Relaxed structures: AlN

In AlN, one Al atom in 27 was replaced by Ga or Pb. All runs used one cell of 54 atoms, in which the atoms and the lattice relaxed.

Ga substituting for Al in AlN (Fm-3m), 1 in 27, relaxed in PBE (VASP):
{"group": "Fm-3m", "cell": {"a": 12.232}, "sites": [["Al", "24e", 0, 0, 0.1663], ["Al", "32f", 0.1666, 0.1666, 0.1666], ["Al", "48i", 0, 0.167, 0.333], ["Ga", "4b", 0, 0, 0.5], ["N", "4a", 0, 0, 0], ["N", "24e", 0, 0, 0.3302], ["N", "32f", 0.1667, 0.1667, 0.3333], ["N", "48h", 0, 0.1667, 0.1667]]}

Pb substituting for Al in AlN (Fm-3m), 1 in 27, spin-polarized, relaxed in PBE (VASP):
{"group": "Fm-3m", "cell": {"a": 12.37}, "sites": [["Al", "24e", 0, 0, 0.1646], ["Al", "32f", 0.1666, 0.1666, 0.1666], ["Al", "48i", 0, 0.1692, 0.3308], ["N", "4a", 0, 0, 0], ["N", "24e", 0, 0, 0.3183], ["N", "32f", 0.1668, 0.1668, 0.3332], ["N", "48h", 0, 0.1668, 0.1668], ["Pb", "4b", 0, 0, 0.5]]}
